Relaxed structures: PbHfO3

One point defect at a time was put into PbHfO3: O vacancy (2-fold site); Pb vacancy. The perfect cell has 30 atoms. Its lattice was held, and the atoms relaxed.

PbHfO3 (Ima2), relaxed in r2SCAN:
{"group": "Ima2", "cell": {"a": 5.518, "b": 9.919, "c": 5.543}, "sites": [["Hf", "4b", 0.25, 0.6475, 0.068], ["O", "4a", 0, 0, 0.6087], ["O", "8c", 0.0225, 0.7413, 0.8058], ["Pb", "4b", 0.25, 0.1256, 0.012]]}

PbHfO3 (Ima2), relaxed in r2SCAN+rVV10:
{"group": "Ima2", "cell": {"a": 5.494, "b": 9.887, "c": 5.511}, "sites": [["Hf", "4b", 0.25, 0.6475, 0.0669], ["O", "4a", 0, 0, 0.6067], ["O", "8c", 0.0209, 0.7415, 0.8052], ["Pb", "4b", 0.25, 0.1245, 0.0163]]}

A neutral O vacancy (2-fold site) in PbHfO3 (Ima2), 30-atom cell, relaxed in r2SCAN:
29
Lattice="2.7588 -4.9594 -2.7714 -2.7588 -4.9594 2.7714 -11.0351 0 -5.5427" pbc="T T T"
O -8.572 -2.878 -6.717
O -5.756 -4.897 -5.408
Pb -9.632 -8.635 -5.268
Hf -6.62 -6.651 -5.265
Hf -9.889 -3.3 -5.216
O -10.781 -5.033 -5.078
O -2.935 -5.017 -4.977
O -8.064 -7.204 -3.873
O -10.864 -2.033 -3.908
O -5.508 -7.571 -3.807
O -5.436 -2.482 -3.832
O -8.472 -3.008 -3.744
Pb 1.234 -5.978 -2.578
Pb -4.038 -6.212 -2.458
Pb -1.479 -3.68 -2.493
Hf -6.931 -8.427 -2.442
Pb -9.532 -6.044 -2.356
Hf -4.204 -1.444 -2.437
Pb -6.774 -4.034 -2.33
O -5.681 -7.402 -1.087
O -0.07 -7.347 -1.12
O -2.903 -2.43 -1.093
O -2.575 -7.496 -0.998
O -5.372 -2.518 -1.025
O -0.019 -2.306 -1.045
O -2.622 -4.899 0.211
Hf -1.348 -6.443 0.33
O -5.549 -4.944 0.314
Hf -4.1 -3.508 0.319

A neutral O vacancy (2-fold site) in PbHfO3 (Ima2), 30-atom cell, relaxed in PBEsol:
29
Lattice="2.761 -4.9187 -2.7682 -2.761 -4.9187 2.7682 -11.0439 0 -5.5364" pbc="T T T"
O -8.548 -2.826 -6.665
O -5.756 -4.843 -5.44
Pb -9.626 -8.586 -5.266
Hf -6.634 -6.581 -5.258
Hf -9.905 -3.273 -5.197
O -10.795 -5.003 -5.026
O -2.929 -4.976 -5.01
O -8.068 -7.104 -3.851
O -10.878 -2.016 -3.898
O -5.513 -7.499 -3.815
O -8.459 -2.945 -3.755
O -5.448 -2.495 -3.819
Pb 1.23 -5.913 -2.585
Hf -6.937 -8.351 -2.458
Pb -1.482 -3.67 -2.493
Pb -9.619 -6.057 -2.361
Pb -4.039 -6.147 -2.441
Hf -4.203 -1.437 -2.443
Pb -6.762 -3.978 -2.309
O -5.695 -7.326 -1.104
O -0.071 -7.294 -1.106
O -2.911 -2.409 -1.09
O -0.015 -2.312 -1.051
O -2.577 -7.437 -1
O -5.377 -2.513 -1.037
O -2.617 -4.861 0.205
Hf -1.344 -6.4 0.34
O -5.541 -4.91 0.319
Hf -4.096 -3.478 0.321

A neutral O vacancy (2-fold site) in PbHfO3 (Ima2), 30-atom cell, relaxed in r2SCAN+rVV10:
29
Lattice="2.7468 -4.9435 -2.7555 -2.7468 -4.9435 2.7555 -10.9872 0 -5.5111" pbc="T T T"
O -8.514 -2.886 -6.671
O -5.754 -4.853 -5.396
Pb -9.573 -8.638 -5.241
Hf -6.601 -6.61 -5.235
Hf -9.838 -3.302 -5.181
O -10.711 -5.042 -5.029
O -2.933 -4.999 -4.951
O -10.822 -2.03 -3.888
O -5.481 -7.53 -3.787
O -8.04 -7.149 -3.844
O -5.428 -2.476 -3.807
O -8.42 -2.978 -3.724
Pb 1.237 -5.952 -2.564
Pb -1.472 -3.685 -2.481
Hf -6.909 -8.389 -2.434
Pb -4.021 -6.178 -2.432
Pb -9.537 -6.027 -2.352
Hf -4.191 -1.438 -2.424
Pb -6.744 -4.016 -2.311
O -5.657 -7.371 -1.085
O -0.058 -7.331 -1.113
O -2.887 -2.423 -1.089
O -2.566 -7.477 -0.992
O -5.357 -2.515 -1.021
O -0.018 -2.319 -1.043
O -2.595 -4.886 0.205
Hf -1.331 -6.434 0.333
O -5.522 -4.93 0.311
Hf -4.076 -3.498 0.316

A neutral Pb vacancy in PbHfO3 (Ima2), 30-atom cell, relaxed in r2SCAN:
29
Lattice="2.7588 -4.9594 -2.7714 -2.7588 -4.9594 2.7714 -11.0351 0 -5.5427" pbc="T T T"
O -8.508 -2.801 -6.486
Hf -6.797 -6.397 -5.149
O -2.835 -4.981 -5.149
Hf -9.801 -3.439 -4.937
O -5.691 -4.757 -4.848
O -10.917 -5.169 -4.489
O -5.461 -2.046 -4.255
O -8.335 -5.082 -4.235
O -8.02 -7.796 -4.127
O -10.805 -2.007 -3.959
O -5.581 -7.392 -3.81
O -8.353 -2.379 -3.814
Pb -9.568 -6.606 -3.253
Pb -6.798 -3.656 -2.814
Hf -6.87 -8.464 -2.508
Pb -4.065 -6.271 -2.499
Pb -1.482 -3.798 -2.481
Hf -4.112 -1.361 -2.488
O -0.299 -7.06 -1.175
O -2.8 -2.493 -1.114
O -2.723 -7.559 -0.961
O -5.779 -7.52 -1.031
O 0.081 -2.714 -0.993
O -5.258 -2.382 -1.022
Pb -1.431 -1.163 0.24
O -5.482 -4.934 0.314
O -2.652 -4.942 0.344
Hf -4.071 -3.443 0.346
Hf -1.456 -6.516 0.436

A neutral Pb vacancy in PbHfO3 (Ima2), 30-atom cell, relaxed in PBEsol:
29
Lattice="2.761 -4.9187 -2.7682 -2.761 -4.9187 2.7682 -11.0439 0 -5.5364" pbc="T T T"
O -8.532 -2.799 -6.504
Hf -6.819 -6.341 -5.145
O -2.838 -4.942 -5.06
Hf -9.803 -3.413 -4.943
O -5.688 -4.719 -4.827
O -10.932 -5.122 -4.478
O -8.34 -5.026 -4.242
O -5.431 -2.025 -4.211
O -8.031 -7.719 -4.101
O -10.808 -1.994 -3.954
O -8.342 -2.311 -3.852
O -5.594 -7.368 -3.838
Pb -9.598 -6.544 -3.22
Pb -6.803 -3.618 -2.814
Hf -6.874 -8.379 -2.489
Pb -4.069 -6.211 -2.535
Pb -1.479 -3.785 -2.538
Hf -4.116 -1.362 -2.47
O -0.308 -6.974 -1.192
O -5.748 -7.407 -1.055
O -2.822 -2.51 -1.13
O -2.718 -7.476 -0.967
O 0.08 -2.719 -1.003
O -5.273 -2.402 -1.032
Pb -1.426 -1.173 0.185
Hf -1.449 -6.467 0.438
O -5.492 -4.894 0.385
O -2.667 -4.907 0.406
Hf -4.074 -3.414 0.358

A neutral Pb vacancy in PbHfO3 (Ima2), 30-atom cell, relaxed in r2SCAN+rVV10:
29
Lattice="2.7468 -4.9435 -2.7555 -2.7468 -4.9435 2.7555 -10.9872 0 -5.5111" pbc="T T T"
O -8.472 -2.831 -6.466
Hf -6.779 -6.361 -5.123
O -2.821 -4.963 -5.121
Hf -9.758 -3.44 -4.907
O -5.672 -4.729 -4.813
O -10.886 -5.157 -4.425
O -8.307 -5.064 -4.203
O -5.423 -2.037 -4.218
O -7.995 -7.766 -4.109
O -10.759 -1.996 -3.942
O -5.554 -7.364 -3.802
O -8.297 -2.347 -3.815
Pb -9.546 -6.59 -3.202
Pb -6.777 -3.646 -2.759
Hf -6.844 -8.431 -2.499
Pb -4.054 -6.232 -2.472
Pb -1.474 -3.809 -2.479
Hf -4.093 -1.363 -2.48
O -0.285 -7.026 -1.171
O -2.786 -2.492 -1.119
O -5.726 -7.488 -1.038
O -2.71 -7.537 -0.96
O 0.068 -2.723 -0.987
O -5.245 -2.375 -1.021
Pb -1.415 -1.146 0.219
O -5.453 -4.918 0.305
O -2.64 -4.931 0.347
Hf -4.048 -3.427 0.341
Hf -1.446 -6.509 0.438
